Relaxed structures: K4H3F

One point defect at a time was put into K4H3F: H vacancy; F vacancy; K vacancy (next to 2 F and 4 H). The perfect cell has 32 atoms. Its lattice was held, and the atoms relaxed.

K4H3F (Pm-3m), relaxed in r2SCAN (VASP):
{"group": "Pm-3m", "cell": {"a": 5.533}, "sites": [["F", "1b", 0.5, 0.5, 0.5], ["H", "3d", 0, 0, 0.5], ["K", "1a", 0, 0, 0], ["K", "3c", 0, 0.5, 0.5]]}

K4H3F (Pm-3m), relaxed in PBEsol (GPAW):
{"group": "Pm-3m", "cell": {"a": 5.491}, "sites": [["F", "1b", 0.5, 0.5, 0.5], ["H", "3d", 0, 0, 0.5], ["K", "1a", 0, 0, 0], ["K", "3c", 0, 0.5, 0.5]]}

A neutral H vacancy in K4H3F (Pm-3m), 32-atom cell, spin-polarized, relaxed in r2SCAN (VASP):
{"group": "I4/mmm", "cell": {"a": 11.066, "c": 11.066}, "sites": [["F", "8h", 0.2484, 0.2484, 0], ["H", "2a", 0, 0, 0], ["H", "4c", 0, 0.5, 0], ["H", "16n", 0, 0.2512, 0.2487], ["K", "4d", 0, 0.5, 0.25], ["K", "4e", 0, 0, 0.2427], ["K", "8f", 0.25, 0.25, 0.25], ["K", "8i", 0, 0.2499, 0], ["K", "8j", 0, 0.256, 0.5]]}

A neutral H vacancy in K4H3F (Pm-3m), 32-atom cell, spin-polarized, relaxed in PBEsol (GPAW):
{"group": "I4/mmm", "cell": {"a": 10.983, "c": 10.983}, "sites": [["F", "8h", 0.2484, 0.2484, 0], ["H", "2a", 0, 0, 0], ["H", "4c", 0, 0.5, 0], ["H", "16n", 0, 0.2511, 0.2487], ["K", "4d", 0, 0.5, 0.25], ["K", "4e", 0, 0, 0.2421], ["K", "8f", 0.25, 0.25, 0.25], ["K", "8i", 0, 0.25, 0], ["K", "8j", 0, 0.2566, 0.5]]}

A neutral F vacancy in K4H3F (Pm-3m), 32-atom cell, spin-polarized, relaxed in r2SCAN (VASP):
{"group": "Im-3m", "cell": {"a": 11.066}, "sites": [["F", "6b", 0, 0, 0.5], ["H", "24h", 0, 0.2525, 0.2525], ["K", "8c", 0.25, 0.25, 0.25], ["K", "12d", 0, 0.25, 0.5], ["K", "12e", 0, 0, 0.2633]]}

A neutral F vacancy in K4H3F (Pm-3m), 32-atom cell, spin-polarized, relaxed in PBEsol (GPAW):
{"group": "Im-3m", "cell": {"a": 10.983}, "sites": [["F", "6b", 0, 0, 0.5], ["H", "24h", 0, 0.2524, 0.2524], ["K", "8c", 0.25, 0.25, 0.25], ["K", "12d", 0, 0.25, 0.5], ["K", "12e", 0, 0, 0.2634]]}

A neutral K vacancy (next to 2 F and 4 H) in K4H3F (Pm-3m), 32-atom cell, spin-polarized, relaxed in r2SCAN (VASP):
{"group": "I4/mmm", "cell": {"a": 11.066, "c": 11.066}, "sites": [["F", "4d", 0, 0.5, 0.25], ["F", "4e", 0, 0, 0.2705], ["H", "8f", 0.25, 0.25, 0.25], ["H", "8i", 0, 0.2639, 0], ["H", "8j", 0, 0.2515, 0.5], ["K", "2b", 0, 0, 0.5], ["K", "4c", 0, 0.5, 0], ["K", "8h", 0.2461, 0.2461, 0], ["K", "16n", 0, 0.2438, 0.2478]]}

A neutral K vacancy (next to 2 F and 4 H) in K4H3F (Pm-3m), 32-atom cell, spin-polarized, relaxed in PBEsol (GPAW):
{"group": "I4/mmm", "cell": {"a": 10.983, "c": 10.983}, "sites": [["F", "4d", 0, 0.5, 0.25], ["F", "4e", 0, 0, 0.2706], ["H", "8f", 0.25, 0.25, 0.25], ["H", "8i", 0, 0.2645, 0], ["H", "8j", 0, 0.2514, 0.5], ["K", "2b", 0, 0, 0.5], ["K", "4c", 0, 0.5, 0], ["K", "8h", 0.2455, 0.2455, 0], ["K", "16n", 0, 0.244, 0.2474]]}
